Relaxed structures: Sn8Si7C

In Sn8Si7C, one Sn atom in 24 (site 2 of 8) was replaced by In or Pb. All runs used one cell of 48 atoms, in which the atoms and the lattice relaxed.

In substituting for Sn (site 2 of 8) in Sn8Si7C (Cm), 1 in 24, relaxed in PBEsol:
48
Lattice="6.2198 3.591 0.0003 0.0013 -7.1843 -0.0002 -2.0744 -1.1977 -27.3897" pbc="T T T"
Si 2.074 -3.601 -25.566
Si 0.007 0.004 -25.565
Si 4.139 0.003 -25.566
Sn -0.01 -4.784 -24.637
Sn 2.073 -1.21 -24.637
Sn 4.156 2.399 -24.637
Si 0.015 -4.798 -22.059
Si 2.073 -1.181 -22.059
Si 4.131 2.385 -22.059
Sn -0.001 -2.395 -21.211
Sn 4.146 -2.396 -21.21
In 2.072 1.196 -21.161
Si -0.001 -2.396 -18.586
Si 4.146 -2.397 -18.586
Si 2.072 1.196 -18.562
Si 2.072 -3.601 -17.931
Si 0.004 0.003 -17.931
Si 4.139 0.002 -17.931
Sn 2.072 -3.596 -15.316
Sn 0 0 -15.316
Sn 4.143 -0.001 -15.316
C 0.006 -4.794 -14.73
C 2.072 -1.191 -14.729
C 4.138 2.389 -14.73
Sn 0.004 -4.793 -12.537
Sn 2.072 -1.194 -12.537
Sn 4.141 2.391 -12.538
Si -0.002 -2.396 -11.602
Si 4.146 -2.397 -11.602
Si 2.072 1.196 -11.588
Sn 0 -2.394 -9.046
Sn 4.148 -2.397 -9.045
Sn 2.075 1.198 -9.034
Sn 2.071 -3.589 -7.736
Sn -0.003 -0.002 -7.736
Sn 4.148 -0.005 -7.736
Si 2.074 -3.59 -5.168
Si 0.002 0.001 -5.168
Si 4.149 -0.002 -5.168
Sn 4.147 2.394 -4.25
Sn 0.003 -4.789 -4.242
Sn 2.075 -1.196 -4.242
Sn 0.002 -4.789 -1.418
Sn 2.075 -1.197 -1.418
Sn 4.147 2.395 -1.429
Si -0.002 -2.392 -0.512
Si 4.148 -2.399 -0.512
Si 2.078 1.199 -0.511

Pb substituting for Sn (site 2 of 8) in Sn8Si7C (Cm), 1 in 24, relaxed in PBEsol:
48
Lattice="6.2327 3.5984 0.0058 0.0036 -7.2032 -0.0029 -2.0966 -1.2104 -27.3962" pbc="T T T"
Si 2.061 -3.618 -25.599
Si -0.015 -0.008 -25.598
Si 4.134 -0.011 -25.596
Sn -0.023 -4.81 -24.69
Sn 2.059 -1.22 -24.688
Sn 4.141 2.391 -24.685
Si -0.05 -4.789 -22.105
Si 2.065 -1.253 -22.102
Si 4.179 2.413 -22.099
Sn -0.015 -2.41 -21.17
Sn 4.142 -2.412 -21.167
Pb 2.062 1.19 -21.162
Si -0.016 -2.411 -18.555
Si 4.14 -2.413 -18.552
Si 2.06 1.189 -18.498
Si 2.062 -3.609 -17.9
Si -0.022 -0.013 -17.9
Si 4.141 -0.015 -17.897
Sn 2.072 -3.605 -15.279
Sn -0.01 -0.006 -15.279
Sn 4.15 -0.008 -15.276
C -0.011 -4.813 -14.711
C 2.063 -1.208 -14.708
C 4.137 2.389 -14.705
Sn 0.004 -4.803 -12.513
Sn 2.079 -1.2 -12.51
Sn 4.154 2.398 -12.508
Si 0 -2.402 -11.59
Si 4.156 -2.404 -11.587
Si 2.077 1.199 -11.583
Sn -0.003 -2.403 -9.029
Sn 4.154 -2.406 -9.027
Sn 2.075 1.198 -9.023
Sn 2.07 -3.606 -7.752
Sn -0.009 -0.005 -7.753
Sn 4.148 -0.009 -7.749
Si 2.076 -3.603 -5.184
Si -0.002 -0.001 -5.184
Si 4.154 -0.005 -5.181
Sn -0.002 -4.805 -4.271
Sn 2.074 -1.204 -4.268
Sn 4.15 2.396 -4.273
Sn 4.157 2.4 -1.451
Sn 0.004 -4.801 -1.446
Sn 2.081 -1.2 -1.443
Si -0.002 -2.399 -0.544
Si 4.158 -2.407 -0.541
Si 2.081 1.201 -0.54
